Relaxed structures: Fe

Films of Fe with (111) faces were cut to different thicknesses. Each has the bulk's composition, and bare surfaces. The in-plane lattice was held at the bulk's, and all atoms relaxed.

The (111) surface of Fe (Im-3m), 7.4 Å film, spin-polarized, relaxed in PBE (GPAW):
9
Lattice="4.0203 0 0 -2.0101 3.4817 0 0 0 19.5389" pbc="T T F"
Fe 0 2.321 6.581
Fe 2.01 1.161 7.347
Fe 0 0 8.021
Fe 0 2.321 8.95
Fe 2.01 1.161 9.769
Fe 0 0 10.589
Fe 0 2.321 11.518
Fe 2.01 1.161 12.192
Fe 0 0 12.958

The (111) surface of Fe (Im-3m), 9.0 Å film, spin-polarized, relaxed in PBE (GPAW):
11
Lattice="4.0203 0 0 -2.0101 3.4817 0 0 0 21.1737" pbc="T T F"
Fe 0 2.321 6.563
Fe 2.01 1.161 7.345
Fe 0 0 8.03
Fe 0 2.321 8.935
Fe 2.01 1.161 9.765
Fe 0 0 10.587
Fe 0 2.321 11.409
Fe 2.01 1.161 12.239
Fe 0 0 13.144
Fe 0 2.321 13.828
Fe 2.01 1.161 14.611
